Relaxed structures: InAl3O6

Biaxial strain was applied to InAl3O6 in the (0001) plane. Positive strain is tensile. Indices refer to the conventional cell of the ordered crystal (R3). The atoms and the rest of the lattice relaxed, so that the only stress is the imposed one.

InAl3O6 (R3), -1.2% biaxial strain in the (0001) plane, relaxed in PBEsol (VASP):
{"group": "R3", "cell": {"a": 4.905, "c": 13.425}, "sites": [["Al", "3a", 0, 0, 0.154], ["Al", "3a", 0, 0, 0.6455], ["Al", "3a", 0, 0, 0.8504], ["In", "3a", 0, 0, 0.3666], ["O", "9b", 0.0095, 0.6558, 0.9104], ["O", "9b", 0.0229, 0.4059, 0.4174]]}

InAl3O6 (R3), +1.2% biaxial strain in the (0001) plane, relaxed in PBEsol (VASP):
{"group": "R3", "cell": {"a": 5.024, "c": 13.223}, "sites": [["Al", "3a", 0, 0, 0.1485], ["Al", "3a", 0, 0, 0.3554], ["Al", "3a", 0, 0, 0.8477], ["In", "3a", 0, 0, 0.6317], ["O", "9b", 0.0217, 0.6782, 0.4229], ["O", "9b", 0.0717, 0.3584, 0.916]]}

InAl3O6 (R3), +2.4% biaxial strain in the (0001) plane, relaxed in PBEsol (VASP):
{"group": "R3", "cell": {"a": 5.083, "c": 13.128}, "sites": [["Al", "3a", 0, 0, 0.1515], ["Al", "3a", 0, 0, 0.6442], ["Al", "3a", 0, 0, 0.8519], ["In", "3a", 0, 0, 0.3691], ["O", "9b", 0.0104, 0.6547, 0.9104], ["O", "9b", 0.0261, 0.4045, 0.4174]]}

InAl3O6 (R3), +2.4% biaxial strain in the (0001) plane, other dimensions held, relaxed in PBEsol (VASP):
{"group": "R3", "cell": {"a": 5.083, "c": 13.323}, "sites": [["Al", "3a", 0, 0, 0.1517], ["Al", "3a", 0, 0, 0.6442], ["Al", "3a", 0, 0, 0.8512], ["In", "3a", 0, 0, 0.3676], ["O", "9b", 0.0105, 0.6553, 0.9106], ["O", "9b", 0.026, 0.4039, 0.4178]]}
